Magnetic moments of V3PbC (Pm-3m)

The starting structure is that of Mn3GeC (I4/mcm), with Mn replaced by V, and Ge replaced by Pb.

VASP relaxed the atoms and the lattice in PBE, with PBE PAW potentials (C, V_pv, Pb_d), a 520 eV cutoff, Gaussian smearing of 0.1 eV and 6×6×6 k-points along the computed cell's own vectors. The spins are collinear and spin–orbit coupling is left out, so no moment has an orbital part. An atom's moment is the part within a sphere round it, so the atoms' moments needn't add up to the cell's.

Computing times, on virtual CPUs of a shared Intel Xeon server
Method | k-points | Work | Runs | Total CPU time
PBE (VASP) | 6×6×6 | 1 cell of 10 atoms, relaxed | 6 | 3.4 h
A total includes any relaxation, mostly from another method's geometry, and further runs for band edges, spin states, other properties or references, whose cells and meshes can differ.

The PBE formation energy is against the pure elements, each relaxed by the same method, and has no fitted corrections. In a test on known compounds, such values lay typically 0.05 eV per atom from measured enthalpies, and over 0.18 in one case of ten.

Property | Method and value
Net spin moment of the 10-atom cell | PBE gives 0.00 μB
Formation energy | PBE gives 0.020 eV/atom
Volume | PBE gives 13.84 Å³ per atom

In PBE the state given has no atom with a moment of 0.1 μB or more, and no gap or one of under 0.1 eV. Its spins started with sizes of 2.5 μB on V. The crystal was first relaxed from a start with parallel spins, and two other patterns of signs were then tried at that geometry. Both ended with much the same moments as the first. An order that wasn't tried may lie lower. The relaxation kept the symmetry of the atoms and their starting spins. Any distortions of under 0.02 Å were then averaged out. The crystal started in the space group I4/mcm and ended in Pm-3m.

As the formation energy is positive, the crystal is unstable against its elements in this method.

The crystal is cubic (Pm-3m). Its 10-atom cell in fractional coordinates:
a, b, c = 5.806, 5.806, 5.806 Å; α, β, γ = 120°, 120°, 90°
C 0.5 0.5 0
C 0 0 0
V 0.25 0.25 0.5
V 0.25 0.75 0
V 0.75 0.75 0.5
V 0.75 0.75 0
V 0.75 0.25 0
V 0.25 0.25 0
Pb 0.75 0.25 0.5
Pb 0.25 0.75 0.5

Spin moments in μB, in the same order of atoms:
PBE: 0.00 0.00 0.00 0.00 0.00 0.00 0.00 0.00 0.00 0.00